Relaxed structures: GeSe2

The amount of Al in a sheet of GeSe2 was varied, by putting it in place of one Ge atom in cells of 36, 24 and 12 atoms. In each cell the atoms and the in-plane lattice relaxed.

A sheet of GeSe2, relaxed in LDA (CP2K):
3
Lattice="3.605 0 0 0 3.605 0 0 0 16.0338" pbc="T T F"
Se 0 1.802 6.502
Ge 1.802 1.802 8.017
Se 1.802 0 9.532

Al substituting for Ge in a sheet of GeSe2, 8.33% Al, relaxed in PBE (GPAW):
36
Lattice="-7.3889 11.0794 0 -7.3889 -11.0794 0 0 0 16.0338" pbc="T T F"
Se -7.393 -9.233 6.447
Se -11.08 1.847 6.447
Se -11.08 -5.539 6.475
Se -7.375 -5.537 6.492
Se -3.708 -5.537 6.492
Se -11.097 -1.85 6.492
Se -7.392 -1.848 6.475
Se -3.691 -1.848 6.475
Se -7.383 1.847 6.466
Se -3.7 1.847 6.466
Se -7.392 5.541 6.475
Se -7.375 9.23 6.492
Ge -9.228 -5.545 8.019
Ge -5.542 -1.85 8.018
Ge -9.244 -1.841 8.019
Ge -1.839 -1.841 8.019
Al -12.931 1.847 8.022
Ge -9.274 1.847 7.963
Ge -5.542 1.847 7.998
Ge -1.809 1.847 7.963
Ge -9.244 5.534 8.019
Ge -5.542 5.543 8.018
Ge -5.542 -5.576 8.073
Ge -12.931 -1.81 8.073
Se -9.243 -7.4 9.544
Se -9.229 0.013 9.544
Se -5.542 0.006 9.55
Se -1.854 0.013 9.544
Se -9.229 3.68 9.544
Se -5.542 3.687 9.55
Se -5.542 -7.378 9.595
Se -9.236 -3.693 9.558
Se -5.542 -3.677 9.564
Se -12.931 -0.008 9.595
Se -9.236 7.386 9.558
Se -5.542 7.37 9.564

Al substituting for Ge in a sheet of GeSe2, 8.33% Al, relaxed in LDA (CP2K):
36
Lattice="-7.1828 10.7721 0 -7.1828 -10.7721 0 0 0 16.0338" pbc="T T F"
Se -7.192 -8.977 6.461
Se -10.771 -5.387 6.496
Se -7.167 -5.38 6.516
Se -3.607 -5.38 6.516
Se -10.79 -1.801 6.516
Se -7.186 -1.795 6.496
Se -3.588 -1.795 6.496
Se -10.765 1.795 6.461
Se -7.175 1.795 6.483
Se -3.6 1.795 6.483
Se -7.186 5.386 6.496
Se -7.167 8.971 6.516
Ge -8.971 -5.391 8.019
Ge -8.986 -1.79 8.019
Ge -5.387 -1.796 8.017
Ge -1.788 -1.79 8.019
Al -12.57 1.795 8.023
Ge -9.014 1.795 7.959
Ge -5.387 1.795 7.995
Ge -1.76 1.795 7.959
Ge -8.986 5.381 8.019
Ge -5.387 5.387 8.017
Ge -5.387 -5.418 8.078
Ge -12.57 -1.763 8.078
Se -8.988 -7.197 9.521
Se -8.978 -3.591 9.538
Se -5.387 -3.568 9.545
Se -8.969 0.016 9.521
Se -5.387 0.008 9.528
Se -1.805 0.016 9.521
Se -8.969 3.575 9.521
Se -5.387 3.583 9.528
Se -8.978 7.181 9.538
Se -5.387 7.159 9.545
Se -5.387 -7.166 9.582
Se -12.57 -0.015 9.582

Al substituting for Ge in a sheet of GeSe2, 12.5% Al, relaxed in PBE (GPAW):
24
Lattice="-7.372 7.372 0 -7.372 -7.372 0 0 0 16.0338" pbc="T T F"
Se -7.378 -5.529 6.442
Se -11.052 1.843 6.442
Se -11.069 -1.846 6.487
Se -7.361 -1.84 6.487
Se -3.697 -1.84 6.487
Se -7.363 1.843 6.469
Se -3.695 1.843 6.469
Se -7.361 5.526 6.487
Ge -9.179 -5.529 7.967
Al -5.529 -5.529 8.017
Ge -9.215 -1.843 8.017
Ge -1.843 -1.843 8.017
Ge -9.251 1.843 7.967
Ge -5.529 1.843 8.017
Ge -5.529 -1.879 8.067
Ge -12.901 -1.807 8.067
Se -9.218 -3.697 9.547
Se -9.212 0.011 9.547
Se -1.846 0.011 9.547
Se -9.212 3.675 9.547
Se -5.529 -3.68 9.592
Se -12.901 -0.006 9.592
Se -5.529 0.009 9.565
Se -5.529 3.677 9.565

Al substituting for Ge in a sheet of GeSe2, 12.5% Al, relaxed in LDA (CP2K):
24
Lattice="-7.168 7.168 0 -7.168 -7.168 0 0 0 16.0338" pbc="T T F"
Se -7.18 -5.376 6.456
Se -10.765 -1.797 6.51
Se -7.155 -1.787 6.51
Se -3.597 -1.787 6.51
Se -10.74 1.792 6.456
Se -7.156 1.792 6.489
Se -3.596 1.792 6.489
Se -7.155 5.371 6.51
Ge -8.927 -5.376 7.963
Al -5.376 -5.376 8.017
Ge -8.96 -1.792 8.017
Ge -1.792 -1.792 8.017
Ge -8.993 1.792 7.963
Ge -5.376 1.792 8.017
Ge -12.544 -1.759 8.07
Ge -5.376 -1.825 8.07
Se -8.966 -3.597 9.524
Se -8.955 0.013 9.524
Se -5.376 0.012 9.545
Se -1.797 0.013 9.524
Se -8.955 3.571 9.524
Se -5.376 3.572 9.545
Se -5.376 -3.572 9.577
Se -12.544 -0.012 9.577

Al substituting for Ge in a sheet of GeSe2, 25% Al, relaxed in PBE (GPAW):
12
Lattice="7.3342 0 0 0 7.3342 0 0 0 16.0338" pbc="T T F"
Se 0.007 1.834 6.432
Se 3.66 1.834 6.432
Se 0.02 5.501 6.494
Se 3.647 5.501 6.494
Ge 5.501 1.834 7.919
Al 1.834 1.834 8.017
Ge 5.501 5.501 8.017
Ge 1.834 5.501 8.115
Se 5.501 0.02 9.54
Se 5.501 3.647 9.54
Se 1.834 0.007 9.601
Se 1.834 3.66 9.601

Al substituting for Ge in a sheet of GeSe2, 25% Al, relaxed in LDA (CP2K):
12
Lattice="7.1346 0 0 0 7.1346 0 0 0 16.0338" pbc="T T F"
Se 0.004 1.784 6.446
Se 3.563 1.784 6.446
Se 0.023 5.351 6.519
Se 3.544 5.351 6.519
Ge 5.351 1.784 7.912
Al 1.784 1.784 8.017
Ge 5.351 5.351 8.017
Ge 1.784 5.351 8.121
Se 5.351 0.023 9.515
Se 5.351 3.544 9.515
Se 1.784 0.004 9.588
Se 1.784 3.563 9.588
